Cubic La2GaBO6 from first principles

This crystal was derived from La2GaAlO6 (R-3; itself made from LaAlO3 by substitution) by replacing Al by B.

We optimised the atoms and lattice with plane-wave LDA in Quantum ESPRESSO, keeping the symmetry. For comparison we relaxed it with the machine-learned potential MACE-MPA-0.

Computing times, on virtual CPUs of a shared server
Method | k-points | One run
LDA (Quantum ESPRESSO) | 6×6×6 | 4.2 min on 1 CPU
MACE-MPA-0 | n/a | under 1 s on 1 CPU
One run is the wall time to compute the 10-atom cell from scratch, at fixed geometry with those k-points, plus any analysis of its bands, orbitals and charges, which differs between methods.

A machine-learned potential finds that this structure, once disturbed, distorts and gains at least 331 meV per atom.

The crystal is cubic (Fm-3m). Its primitive cell in fractional coordinates:
a, b, c = 5.203, 5.203, 5.203 Å; α, β, γ = 60°, 60°, 60°
O 0.7651 0.2349 0.7651
O 0.2349 0.7651 0.7651
O 0.7651 0.7651 0.2349
O 0.2349 0.7651 0.2349
O 0.2349 0.2349 0.7651
O 0.7651 0.2349 0.2349
B 0 0 0
Ga 0.5 0.5 0.5
La 0.25 0.25 0.25
La 0.75 0.75 0.75

Ga has 6 O at 1.95 Å; B has 6 O at 1.73 Å.

Property | Method and value
Band gap (eV) | LDA gives 3.28
Formation energy (eV/atom) | LDA gives −2.879, MACE-MPA-0 gives −2.596
Volume per atom (Å³) | LDA gives 9.96, MACE-MPA-0 gives 10.70

In LDA the gap is direct; the valence edge is mainly O p; the conduction edge is mainly Ga s and B s.

At 0 K, MACE-MPA-0 finds it unstable, with imaginary vibration at the zone centre (down to 391i cm⁻¹).